Relaxed structures: AgInO2

One point defect at a time was put into AgInO2: O vacancy; In vacancy; F interstitial. The perfect cell has 28 atoms. Its lattice was held, and the atoms relaxed.

A neutral O vacancy in AgInO2 (R-3m), 28-atom cell, relaxed in PBE (Quantum ESPRESSO):
{"group": "R3", "cell": {"a": 8.829, "c": 19.101}, "sites": [["Ag", "3a", 0, 0, 0.7396], ["Ag", "9b", 0.0456, 0.2377, 0.3803], ["Ag", "9b", 0.1442, 0.7117, 0.7122], ["In", "3a", 0, 0, 0.2132], ["In", "9b", 0.049, 0.2402, 0.8765], ["In", "9b", 0.1453, 0.7133, 0.2171], ["O", "3a", 0, 0, 0.6105], ["O", "9b", 0.0443, 0.2374, 0.2701], ["O", "9b", 0.0469, 0.2352, 0.4905], ["O", "9b", 0.1394, 0.7097, 0.823], ["O", "9b", 0.1488, 0.7131, 0.6011]]}

A neutral In vacancy in AgInO2 (R-3m), 28-atom cell, spin-polarized, relaxed in PBE (Quantum ESPRESSO):
{"group": "R-3", "cell": {"a": 8.829, "c": 19.101}, "sites": [["Ag", "3b", 0, 0, 0.5], ["Ag", "18f", 0.0544, 0.2652, 0.1678], ["In", "18f", 0.0511, 0.2432, 0.6672], ["O", "6c", 0, 0, 0.389], ["O", "18f", 0.046, 0.2386, 0.275], ["O", "18f", 0.0541, 0.269, 0.0627]]}

A neutral F interstitial in AgInO2 (R-3m), 28-atom cell, spin-polarized, relaxed in PBE (Quantum ESPRESSO):
{"group": "R3", "cell": {"a": 8.829, "c": 19.101}, "sites": [["Ag", "3a", 0, 0, 0.2859], ["Ag", "9b", 0.0509, 0.4482, 0.6206], ["Ag", "9b", 0.1514, 0.7185, 0.2896], ["F", "3a", 0, 0, 0.9408], ["In", "3a", 0, 0, 0.8002], ["In", "9b", 0.0475, 0.2366, 0.4553], ["In", "9b", 0.1427, 0.7135, 0.7844], ["O", "3a", 0, 0, 0.1751], ["O", "3a", 0, 0, 0.3965], ["O", "9b", 0.0531, 0.2466, 0.0634], ["O", "9b", 0.054, 0.2538, 0.8439], ["O", "9b", 0.1418, 0.7128, 0.1791], ["O", "9b", 0.1481, 0.7145, 0.4001]]}
